Relaxed structures: Br

In pure Br, every Br atom was replaced by P, Cl or I. Each began in the structure of Br, and the atoms and the lattice relaxed within its symmetry.

Br (I4/mmm), unstable to distortion according to a learned potential, relaxed in rev-vdW-DF2 (VASP) (doubtful):
{"group": "I4/mmm", "cell": {"a": 2.858, "c": 6.94}, "sites": [["Br", "2a", 0, 0, 0]]}

Br (I4/mmm), unstable to distortion according to a learned potential, relaxed in vdW-DF2 (VASP):
{"group": "I4/mmm", "cell": {"a": 2.978, "c": 7.341}, "sites": [["Br", "2a", 0, 0, 0]]}

Br (I4/mmm), unstable to distortion according to a learned potential, relaxed in LDA (GPAW):
{"group": "I4/mmm", "cell": {"a": 2.793, "c": 6.774}, "sites": [["Br", "2a", 0, 0, 0]]}

Br (I4/mmm), unstable to distortion according to a learned potential, relaxed in HSE06+D3(BJ) (VASP):
{"group": "I4/mmm", "cell": {"a": 2.798, "c": 6.97}, "sites": [["Br", "2a", 0, 0, 0]]}

P (I4/mmm), unstable to distortion according to a learned potential, relaxed in rev-vdW-DF2 (VASP):
{"group": "I4/mmm", "cell": {"a": 2.383, "c": 5.474}, "sites": [["P", "2a", 0, 0, 0]]}

P (I4/mmm), unstable to distortion according to a learned potential, relaxed in LDA (GPAW):
{"group": "I4/mmm", "cell": {"a": 2.352, "c": 5.317}, "sites": [["P", "2a", 0, 0, 0]]}

P (I4/mmm), unstable to distortion according to a learned potential, relaxed in HSE06+D3(BJ) (VASP):
{"group": "I4/mmm", "cell": {"a": 2.277, "c": 5.55}, "sites": [["P", "2a", 0, 0, 0]]}

Cl (I4/mmm), unstable to distortion according to a learned potential, relaxed in rev-vdW-DF2 (VASP) (doubtful):
{"group": "I4/mmm", "cell": {"a": 2.612, "c": 6.593}, "sites": [["Cl", "2a", 0, 0, 0]]}

Cl (I4/mmm), unstable to distortion according to a learned potential, relaxed in vdW-DF2 (VASP):
{"group": "I4/mmm", "cell": {"a": 2.714, "c": 6.871}, "sites": [["Cl", "2a", 0, 0, 0]]}

Cl (I4/mmm), unstable to distortion according to a learned potential, relaxed in LDA (GPAW):
{"group": "I4/mmm", "cell": {"a": 2.542, "c": 6.31}, "sites": [["Cl", "2a", 0, 0, 0]]}

I (I4/mmm), unstable to distortion according to a learned potential, relaxed in vdW-DF2 (VASP):
{"group": "I4/mmm", "cell": {"a": 3.371, "c": 7.921}, "sites": [["I", "2a", 0, 0, 0]]}

I (I4/mmm), unstable to distortion according to a learned potential, relaxed in HSE06+D3(BJ) (VASP):
{"group": "I4/mmm", "cell": {"a": 3.145, "c": 7.016}, "sites": [["I", "2a", 0, 0, 0]]}
